Relaxed structures: VPt5Ni6

One point defect at a time was put into VPt5Ni6: Ni vacancy (next to 4 Ni, 6 Pt and 2 V); V-on-Pt antisite (site 2 of 3); Pt vacancy (site 3 of 3). The perfect cell has 36 atoms. Its lattice was held, and the atoms relaxed.

VPt5Ni6 (Immm), relaxed in r2SCAN:
{"group": "Immm", "cell": {"a": 3.758, "b": 7.136, "c": 11.366}, "sites": [["Ni", "4h", 0, 0.2548, 0.5], ["Ni", "8l", 0, 0.247, 0.1646], ["Pt", "2d", 0, 0.5, 0], ["Pt", "4i", 0, 0, 0.3339], ["Pt", "4j", 0, 0.5, 0.3412], ["V", "2a", 0, 0, 0]]}

A neutral Ni vacancy (next to 4 Ni, 6 Pt and 2 V) in VPt5Ni6 (Immm), 36-atom cell, relaxed in r2SCAN:
{"group": "Imm2", "cell": {"a": 11.275, "b": 11.366, "c": 7.136}, "sites": [["Ni", "2b", 0, 0.5, 0.7472], ["Ni", "4c", 0.1665, 0, 0.7546], ["Ni", "4c", 0.1714, 0, 0.2456], ["Ni", "4d", 0, 0.1648, 0.7512], ["Ni", "4d", 0, 0.1653, 0.2482], ["Ni", "8e", 0.1637, 0.3375, 0.7467], ["Ni", "8e", 0.1678, 0.3343, 0.253], ["Pt", "2a", 0, 0, 0.4976], ["Pt", "4c", 0.1631, 0.5, 0.0107], ["Pt", "4d", 0, 0.3351, 0.0055], ["Pt", "4d", 0, 0.3473, 0.4908], ["Pt", "8e", 0.1661, 0.1591, 0.0007], ["Pt", "8e", 0.1669, 0.1666, 0.499], ["V", "2a", 0, 0, 0.9981], ["V", "4c", 0.1665, 0.5, 0.4956]]}

A neutral Ni vacancy (next to 4 Ni, 6 Pt and 2 V) in VPt5Ni6 (Immm), 36-atom cell, relaxed in PBEsol:
{"group": "Imm2", "cell": {"a": 11.206, "b": 11.289, "c": 7.137}, "sites": [["Ni", "2b", 0, 0.5, 0.7472], ["Ni", "4c", 0.1664, 0, 0.755], ["Ni", "4c", 0.1709, 0, 0.2452], ["Ni", "4d", 0, 0.1653, 0.2484], ["Ni", "4d", 0, 0.1656, 0.751], ["Ni", "8e", 0.1638, 0.3373, 0.7469], ["Ni", "8e", 0.1683, 0.3342, 0.2527], ["Pt", "2a", 0, 0, 0.4982], ["Pt", "4c", 0.1638, 0.5, 0.0097], ["Pt", "4d", 0, 0.3355, 0.0066], ["Pt", "4d", 0, 0.3473, 0.49], ["Pt", "8e", 0.166, 0.1598, 0.0006], ["Pt", "8e", 0.1666, 0.1668, 0.4991], ["V", "2a", 0, 0, 0.9984], ["V", "4c", 0.1672, 0.5, 0.496]]}

A neutral V-on-Pt antisite (site 2 of 3) in VPt5Ni6 (Immm), 36-atom cell, relaxed in r2SCAN:
{"group": "Imm2", "cell": {"a": 7.136, "b": 11.275, "c": 11.366}, "sites": [["Ni", "4c", 0.2462, 0, 0.8295], ["Ni", "4c", 0.2468, 0.5, 0.0019], ["Ni", "4c", 0.2468, 0, 0.1631], ["Ni", "8e", 0.2461, 0.1688, 0.9981], ["Ni", "8e", 0.2475, 0.3324, 0.8372], ["Ni", "8e", 0.25, 0.1637, 0.6679], ["Pt", "2a", 0, 0, 0.3332], ["Pt", "2b", 0, 0.5, 0.1576], ["Pt", "2b", 0, 0.5, 0.4996], ["Pt", "2b", 0, 0.5, 0.8398], ["Pt", "4d", 0, 0.1612, 0.5062], ["Pt", "4d", 0, 0.163, 0.8376], ["Pt", "4d", 0, 0.1668, 0.1579], ["Pt", "4d", 0, 0.333, 0.3338], ["Pt", "4d", 0, 0.3334, 0.6664], ["V", "2a", 0, 0, 0.663], ["V", "2a", 0, 0, 0.9995], ["V", "4d", 0, 0.3355, 0.001]]}

A neutral V-on-Pt antisite (site 2 of 3) in VPt5Ni6 (Immm), 36-atom cell, relaxed in PBEsol:
{"group": "Imm2", "cell": {"a": 7.137, "b": 11.206, "c": 11.289}, "sites": [["Ni", "4c", 0.2463, 0, 0.8298], ["Ni", "4c", 0.2468, 0.5, 0.0017], ["Ni", "4c", 0.247, 0, 0.1634], ["Ni", "8e", 0.2459, 0.1686, 0.9983], ["Ni", "8e", 0.2477, 0.3323, 0.8369], ["Ni", "8e", 0.25, 0.1638, 0.6676], ["Pt", "2a", 0, 0, 0.3331], ["Pt", "2b", 0, 0.5, 0.1578], ["Pt", "2b", 0, 0.5, 0.4997], ["Pt", "2b", 0, 0.5, 0.8397], ["Pt", "4d", 0, 0.1614, 0.5057], ["Pt", "4d", 0, 0.1629, 0.8373], ["Pt", "4d", 0, 0.167, 0.1586], ["Pt", "4d", 0, 0.3332, 0.3337], ["Pt", "4d", 0, 0.3333, 0.6665], ["V", "2a", 0, 0, 0.6631], ["V", "2a", 0, 0, 0.9998], ["V", "4d", 0, 0.3352, 0.001]]}

A neutral Pt vacancy (site 3 of 3) in VPt5Ni6 (Immm), 36-atom cell, relaxed in r2SCAN:
{"group": "Imm2", "cell": {"a": 7.136, "b": 11.275, "c": 11.366}, "sites": [["Ni", "4c", 0.233, 0.5, 0.9888], ["Ni", "4c", 0.248, 0, 0.836], ["Ni", "4c", 0.2487, 0, 0.1671], ["Ni", "8e", 0.2401, 0.3377, 0.8381], ["Ni", "8e", 0.2457, 0.1666, 0.0002], ["Ni", "8e", 0.2483, 0.3338, 0.1648], ["Pt", "2a", 0, 0, 0.3333], ["Pt", "2a", 0, 0, 0.6652], ["Pt", "2b", 0, 0.5, 0.1548], ["Pt", "2b", 0, 0.5, 0.5031], ["Pt", "4d", 0, 0.1661, 0.4998], ["Pt", "4d", 0, 0.1665, 0.8407], ["Pt", "4d", 0, 0.1683, 0.1591], ["Pt", "4d", 0, 0.334, 0.3339], ["Pt", "4d", 0, 0.3371, 0.6717], ["V", "2a", 0, 0, 0.0031], ["V", "4d", 0, 0.3352, 0.9963]]}

A neutral Pt vacancy (site 3 of 3) in VPt5Ni6 (Immm), 36-atom cell, relaxed in PBEsol:
{"group": "Imm2", "cell": {"a": 7.137, "b": 11.206, "c": 11.289}, "sites": [["Ni", "4c", 0.2341, 0.5, 0.99], ["Ni", "4c", 0.248, 0, 0.8357], ["Ni", "4c", 0.2485, 0, 0.1672], ["Ni", "8e", 0.241, 0.3375, 0.8376], ["Ni", "8e", 0.2455, 0.1665, 0.0002], ["Ni", "8e", 0.2485, 0.3336, 0.1649], ["Pt", "2a", 0, 0, 0.3336], ["Pt", "2a", 0, 0, 0.6651], ["Pt", "2b", 0, 0.5, 0.1556], ["Pt", "2b", 0, 0.5, 0.5026], ["Pt", "4d", 0, 0.1666, 0.5001], ["Pt", "4d", 0, 0.1668, 0.8402], ["Pt", "4d", 0, 0.1682, 0.1595], ["Pt", "4d", 0, 0.3338, 0.3337], ["Pt", "4d", 0, 0.3375, 0.6716], ["V", "2a", 0, 0, 0.0027], ["V", "4d", 0, 0.3349, 0.9966]]}
